Relaxed structures: CdSnSeTe

In CdSnSeTe, every Cd atom was replaced by Zn, Hg or Pb. Each began in the structure of CdSnSeTe, and the atoms and the lattice relaxed within its symmetry.

PbSnSeTe (R3m), held on the lattice of CdSnSeTe, relaxed in PBEsol (VASP):
{"group": "R3m", "cell": {"a": 4.253, "c": 20.383}, "sites": [["Pb", "3a", 0, 0, 0.9942], ["Se", "3a", 0, 0, 0.2466], ["Sn", "3a", 0, 0, 0.5064], ["Te", "3a", 0, 0, 0.7529]]}
